Computed properties of Li2SnTeO6 (R3)

This crystal was derived from Li2ZrTeO6 (R3) by replacing Zr by Sn.

How was it computed?
PBE: plane-wave DFT (VASP), gave the structure
HSE06: hybrid DFT (VASP), at the PBE geometry
SevenNet-l3i5: machine-learned potential, relaxed for itself
revTPSS: meta-GGA DFT (VASP), at the PBE geometry

Computing times, on virtual CPUs of a shared server
Method | k-points | One run
PBE (VASP) | 6×6×6 | 84 s on 1 CPU
revTPSS (VASP) | 6×6×6 | 11 min on 1 CPU
HSE06 (VASP) | 3×3×3 | 5 min on 1 CPU
SevenNet-l3i5 | n/a | under 1 s on 1 CPU
One run is the wall time to compute the 10-atom cell from scratch, at fixed geometry with those k-points, plus any analysis of its bands, orbitals and charges, which differs between methods.

Spin-orbit coupling is left out of the properties listed below, though the crystal holds Te.

What does the calculation predict?
Property | Method and value
Band gap (eV) | PBE gives 1.77, HSE06 gives 3.13, revTPSS gives 1.91
Formation energy (eV/atom) | PBE gives −1.568, SevenNet-l3i5 gives −1.546
Volume per atom (Å³) | PBE gives 10.76, SevenNet-l3i5 gives 10.78
Mean static permittivity | PBE gives 14.9
Bulk modulus (GPa) | PBE gives 125, SevenNet-l3i5 gives 122
Harmonic-mean electron mass (m_e) | PBE gives 0.478, revTPSS gives 0.439
Harmonic-mean hole mass (m_e) | PBE gives 2.59, revTPSS gives 2.51
Mean electronic permittivity | PBE gives 4.44

In PBE the gap is indirect; the valence edge is mainly O p.

What is known of its stability?
At 0 K, PBE finds no imaginary vibration at the zone centre.

Where are the atoms?
Trigonal, R3 (No. 146, hexagonal axes), with a = 5.198 Å, c = 13.793 Å
Li 3a (0, 0, 0.7188), 3a (0, 0, 0.2128)
O 9b (0.0315, 0.3315, 0.0967), 9b (0.0300, 0.6544, 0.2581)
Sn 3a (0, 0, 0.9989)
Te 3a (0, 0, 0.5030)

Li has 6 O at 1.98 to 2.34 Å; Sn has 6 O at 2.06 to 2.13 Å; Te has 6 O at 1.94 to 1.97 Å.